Relaxed structures: TaNbSe8

Films of TaNbSe8 with (110) faces were cut to different thicknesses. Each has the bulk's composition, and bare surfaces. The in-plane lattice was held at the bulk's, and all atoms relaxed.

The (110) surface of TaNbSe8 (P422), 8.3 Å film, relaxed in PBEsol:
20
Lattice="6.3624 0 0 0 8.3222 0 0 0 21.1032" pbc="T T F"
Se 4.77 3.726 6.705
Se 1.592 4.596 6.705
Se 1.585 2.389 7.578
Se 4.778 5.933 7.578
Ta 0 4.161 8.753
Nb 3.181 4.161 8.754
Se 4.78 2.127 9.338
Se 1.582 6.195 9.338
Se 1.583 0.876 10.35
Se 4.779 7.446 10.35
Se 1.583 3.285 10.753
Se 4.779 5.037 10.753
Se 4.78 2.034 11.765
Se 1.582 6.288 11.765
Nb 3.181 0 12.349
Ta 0 0 12.35
Se 1.585 1.772 13.525
Se 4.778 6.55 13.525
Se 4.77 0.435 14.398
Se 1.592 7.888 14.398

The (110) surface of TaNbSe8 (P422), 12.5 Å film, relaxed in PBEsol:
30
Lattice="6.3624 0 0 0 8.3222 0 0 0 25.2666" pbc="T T F"
Se 4.772 3.743 6.598
Se 1.59 4.579 6.598
Se 1.585 2.384 7.424
Se 4.777 5.938 7.424
Ta 0 4.161 8.642
Nb 3.181 4.161 8.639
Se 4.781 2.125 9.261
Se 1.581 6.197 9.261
Se 1.586 3.363 10.626
Se 4.777 4.959 10.626
Se 1.588 0.882 10.672
Se 4.775 7.44 10.672
Se 4.776 1.937 11.775
Se 1.587 6.385 11.775
Ta 0 0 12.633
Nb 3.181 0 12.633
Se 1.587 1.937 13.491
Se 4.776 6.385 13.491
Se 4.775 0.882 14.595
Se 4.777 3.363 14.641
Se 1.586 4.959 14.641
Se 1.588 7.44 14.595
Se 1.581 2.125 16.005
Se 4.781 6.197 16.005
Ta 0 4.161 16.624
Nb 3.181 4.161 16.628
Se 4.777 2.384 17.843
Se 1.585 5.938 17.843
Se 1.59 3.743 18.669
Se 4.772 4.579 18.669

The (110) surface of TaNbSe8 (P422), 16.7 Å film, relaxed in PBEsol:
40
Lattice="6.3624 0 0 0 8.3222 0 0 0 29.43" pbc="T T F"
Se 4.772 3.755 6.585
Se 1.59 4.567 6.585
Se 1.584 2.379 7.427
Se 4.778 5.943 7.427
Ta 0 4.161 8.635
Nb 3.181 4.161 8.63
Se 4.78 2.148 9.297
Se 1.582 6.175 9.297
Se 1.586 0.878 10.613
Se 1.586 3.35 10.619
Se 4.776 4.972 10.619
Se 4.777 7.444 10.613
Se 4.776 1.96 11.805
Se 1.586 6.362 11.805
Ta 0 0 12.591
Nb 3.181 0 12.588
Se 1.587 1.965 13.45
Se 4.775 6.358 13.45
Se 4.774 0.811 14.546
Se 1.589 7.511 14.546
Se 4.774 3.35 14.884
Se 1.589 4.972 14.884
Se 1.587 2.196 15.98
Se 4.775 6.126 15.98
Ta 0 4.161 16.839
Nb 3.181 4.161 16.842
Se 4.776 2.201 17.625
Se 1.586 6.121 17.625
Se 1.586 0.811 18.811
Se 1.586 3.283 18.817
Se 4.777 5.039 18.817
Se 4.776 7.511 18.811
Se 4.78 2.013 20.133
Se 1.582 6.309 20.133
Ta 0 0 20.795
Nb 3.181 0 20.8
Se 1.584 1.782 22.003
Se 4.778 6.54 22.003
Se 4.772 0.406 22.845
Se 1.59 7.916 22.845
